Relaxed structures: GaAlB2N4

In GaAlB2N4, every Ga atom was replaced by Sc, Y or In. Each began in the structure of GaAlB2N4, and the atoms and the lattice relaxed within its symmetry.

ScAlB2N4 (P3m1), unstable to distortion according to a learned potential, relaxed in PBEsol (VASP):
{"group": "P3m1", "cell": {"a": 2.893, "c": 19.668}, "sites": [["Al", "1a", 0, 0, 0.283], ["Al", "1a", 0, 0, 0.9935], ["B", "1a", 0, 0, 0.5112], ["B", "1a", 0, 0, 0.722], ["B", "1b", "1/3", "2/3", 0.4058], ["B", "1b", "1/3", "2/3", 0.6167], ["N", "1a", 0, 0, 0.0878], ["N", "1a", 0, 0, 0.3798], ["N", "1a", 0, 0, 0.5901], ["N", "1a", 0, 0, 0.7982], ["N", "1b", "1/3", "2/3", 0.2459], ["N", "1b", "1/3", "2/3", 0.4848], ["N", "1b", "1/3", "2/3", 0.6955], ["N", "1b", "1/3", "2/3", 0.9562], ["Sc", "1b", "1/3", "2/3", 0.1395], ["Sc", "1b", "1/3", "2/3", 0.8499]]}

YAlB2N4 (P3m1), unstable to distortion according to a learned potential, relaxed in PBEsol (VASP):
{"group": "P3m1", "cell": {"a": 2.945, "c": 20.27}, "sites": [["Al", "1a", 0, 0, 0.2903], ["Al", "1a", 0, 0, 0.9939], ["B", "1a", 0, 0, 0.5113], ["B", "1a", 0, 0, 0.7152], ["B", "1b", "1/3", "2/3", 0.4094], ["B", "1b", "1/3", "2/3", 0.6134], ["N", "1a", 0, 0, 0.0851], ["N", "1a", 0, 0, 0.3843], ["N", "1a", 0, 0, 0.5878], ["N", "1a", 0, 0, 0.7887], ["N", "1b", "1/3", "2/3", 0.2551], ["N", "1b", "1/3", "2/3", 0.4859], ["N", "1b", "1/3", "2/3", 0.6898], ["N", "1b", "1/3", "2/3", 0.9586], ["Y", "1b", "1/3", "2/3", 0.1438], ["Y", "1b", "1/3", "2/3", 0.8475]]}

InAlB2N4 (P3m1), unstable to distortion according to a learned potential, relaxed in PBEsol (VASP):
{"group": "P3m1", "cell": {"a": 2.93, "c": 19.835}, "sites": [["Al", "1a", 0, 0, 0.2852], ["Al", "1a", 0, 0, 0.9932], ["B", "1a", 0, 0, 0.5115], ["B", "1a", 0, 0, 0.7203], ["B", "1b", "1/3", "2/3", 0.407], ["B", "1b", "1/3", "2/3", 0.616], ["In", "1b", "1/3", "2/3", 0.1429], ["In", "1b", "1/3", "2/3", 0.8513], ["N", "1a", 0, 0, 0.0852], ["N", "1a", 0, 0, 0.3801], ["N", "1a", 0, 0, 0.5885], ["N", "1a", 0, 0, 0.7948], ["N", "1b", "1/3", "2/3", 0.2494], ["N", "1b", "1/3", "2/3", 0.4841], ["N", "1b", "1/3", "2/3", 0.6929], ["N", "1b", "1/3", "2/3", 0.9575]]}

InAlB2N4 (P3m1), held on the lattice of GaAlB2N4, relaxed in PBEsol (VASP):
{"group": "P3m1", "cell": {"a": 2.855, "c": 18.95}, "sites": [["Al", "1a", 0, 0, 0.2855], ["Al", "1a", 0, 0, 0.9932], ["B", "1a", 0, 0, 0.5103], ["B", "1a", 0, 0, 0.719], ["B", "1b", "1/3", "2/3", 0.4057], ["B", "1b", "1/3", "2/3", 0.6149], ["In", "1b", "1/3", "2/3", 0.144], ["In", "1b", "1/3", "2/3", 0.8522], ["N", "1a", 0, 0, 0.0855], ["N", "1a", 0, 0, 0.3805], ["N", "1a", 0, 0, 0.5886], ["N", "1a", 0, 0, 0.7948], ["N", "1b", "1/3", "2/3", 0.2502], ["N", "1b", "1/3", "2/3", 0.4842], ["N", "1b", "1/3", "2/3", 0.6932], ["N", "1b", "1/3", "2/3", 0.9582]]}
